Relaxed structures: Ga2AlSb3

Films of Ga2AlSb3 with (010) faces were cut to different thicknesses. Each has the bulk's composition, and bare surfaces. Indices refer to the conventional cell of the ordered crystal (Imm2). On the cubic axes of the simpler crystal in which Al and Ga aren't told apart, (010) is of the type {110}. The in-plane lattice was held at the bulk's, and all atoms relaxed.

The (010) surface of Ga2AlSb3 (Imm2), 6.5 Å film, relaxed in PBEsol (VASP):
6
Lattice="4.3421 0 0 0 6.1224 0 0 0 17.3591" pbc="T T F"
Sb 2.171 4.559 6.238
Ga 0 5.857 7.001
Sb 0 1.778 8.68
Al 2.171 3.409 8.68
Ga 0 5.857 10.358
Sb 2.171 4.559 11.121

The (010) surface of Ga2AlSb3 (Imm2), 13.0 Å film, relaxed in PBEsol (VASP):
12
Lattice="4.3421 0 0 0 6.1224 0 0 0 23.8637" pbc="T T F"
Sb 2.171 4.513 6.22
Ga 0 5.751 7.063
Al 2.171 3.198 8.56
Sb 0 1.649 8.739
Sb 2.171 4.69 10.798
Ga 0 0.096 10.911
Ga 2.171 3.157 12.952
Sb 0 1.629 13.066
Sb 2.171 4.711 15.125
Al 0 0.137 15.303
Ga 2.171 2.69 16.8
Sb 0 1.452 17.643

The (010) surface of Ga2AlSb3 (Imm2), 19.5 Å film, relaxed in PBEsol (VASP):
18
Lattice="4.3421 0 0 0 6.1224 0 0 0 30.3682" pbc="T T F"
Sb 2.171 4.472 6.231
Ga 0 5.716 7.059
Al 2.171 3.171 8.58
Sb 0 1.621 8.719
Sb 2.171 4.656 10.824
Ga 0 0.062 10.879
Sb 0 1.61 13.017
Ga 2.171 3.131 12.994
Al 0 0.056 15.184
Sb 2.171 4.636 15.184
Sb 0 1.61 17.351
Ga 2.171 3.131 17.374
Ga 0 0.062 19.489
Sb 2.171 4.656 19.545
Sb 0 1.621 21.649
Al 2.171 3.171 21.788
Ga 0 5.716 23.309
Sb 2.171 4.472 24.137
